Relaxed structures: YCo4Ni

Shear strain was applied to YCo4Ni between [11-20] and [0001]. The strain is the decrease of the right angle between them, in hundredths of a radian. Only the atoms relaxed in the strained cells.

YCo4Ni (P-6m2), +2.25% shear strain between [11-20] and [0001], spin-polarized, relaxed in PBE (VASP):
{"group": "C2", "cell": {"a": 4.9, "b": 8.486, "c": 3.959, "beta": 91.29}, "sites": [["Co", "2a", 0, 0.3336, 0], ["Co", "2b", 0, 0.5005, 0.5], ["Co", "4c", 0.2494, 0.7497, 0.5028], ["Ni", "2a", 0, 0.6666, 0], ["Y", "2a", 0, 0, 0]]}

YCo4Ni (P-6m2), +4.5% shear strain between [11-20] and [0001], spin-polarized, relaxed in PBE (VASP):
{"group": "C2", "cell": {"a": 4.901, "b": 8.486, "c": 3.96, "beta": 92.58}, "sites": [["Co", "2a", 0, 0.3342, 0], ["Co", "2b", 0, 0.5007, 0.5], ["Co", "4c", 0.2498, 0.7494, 0.5055], ["Ni", "2a", 0, 0.6663, 0], ["Y", "2a", 0, 0.9999, 0]]}

YCo4Ni (P-6m2), +6.75% shear strain between [11-20] and [0001], spin-polarized, relaxed in PBE (VASP):
{"group": "C2", "cell": {"a": 4.902, "b": 8.486, "c": 3.961, "beta": 93.87}, "sites": [["Co", "2a", 0, 0.3351, 0], ["Co", "2b", 0, 0.5008, 0.5], ["Co", "4c", 0.2499, 0.2492, 0.4923], ["Ni", "2a", 0, 0.6659, 0], ["Y", "2a", 0, 0.9998, 0]]}
